Relaxed structures: Ga2AlAs3

The Al and Ga atoms of Ga2AlAs3 were arranged in different patterns on the sites that they share. All patterns used one cell of 12 atoms with 6 of these sites, and the atoms and the lattice relaxed.

Ga2AlAs3 (Cm), Cm order with 50% unlike pairs, relaxed in PBEsol (GPAW):
{"group": "Cm", "cell": {"a": 20.891, "b": 4.025, "c": 6.964, "beta": 109.42}, "sites": [["Al", "2a", 0.1667, 0, 0.5003], ["Al", "2a", 0.3333, 0, 0.0002], ["As", "2a", 0.1251, 0, 0.1258], ["As", "2a", 0.1253, 0.5, 0.6245], ["As", "2a", 0.2915, 0, 0.6256], ["As", "2a", 0.2918, 0.5, 0.1243], ["As", "2a", 0.4581, 0, 0.1248], ["As", "2a", 0.4583, 0.5, 0.6248], ["Ga", "2a", 0.0001, 0, 0], ["Ga", "2a", 0.0001, 0.5, 0.5001], ["Ga", "2a", 0.1666, 0.5, 0.9998], ["Ga", "2a", 0.3333, 0.5, 0.4997]]}

Ga2AlAs3 (Cm), Cm order with 44% unlike pairs, relaxed in PBEsol (GPAW):
{"group": "Cm", "cell": {"a": 20.895, "b": 4.024, "c": 6.964, "beta": 109.45}, "sites": [["Al", "2a", 0.0001, 0.5, 0.4992], ["Al", "2a", 0.3335, 0.5, 0.4993], ["As", "2a", 0.0416, 0.5, 0.8739], ["As", "2a", 0.0416, 0, 0.3758], ["As", "2a", 0.2084, 0, 0.8749], ["As", "2a", 0.2087, 0.5, 0.3754], ["As", "2a", 0.375, 0.5, 0.874], ["As", "2a", 0.3752, 0, 0.3756], ["Ga", "2a", 0.0003, 0, 0.0005], ["Ga", "2a", 0.1667, 0.5, 0.0002], ["Ga", "2a", 0.1667, 0, 0.4996], ["Ga", "2a", 0.3335, 0, 0.9999]]}

Ga2AlAs3 (Cm), relaxed in PBEsol (GPAW):
{"group": "Cm", "cell": {"a": 6.966, "b": 4.024, "c": 9.85, "beta": 90.02}, "sites": [["Al", "2a", 0.1665, 0.5, 0.3327], ["As", "2a", 0.1665, 0.5, 0.5826], ["As", "2a", 0.3332, 0, 0.9166], ["As", "2a", 0.4998, 0.5, 0.2507], ["Ga", "2a", 0.3332, 0, 0.6667], ["Ga", "2a", 0.4998, 0.5, 0]]}
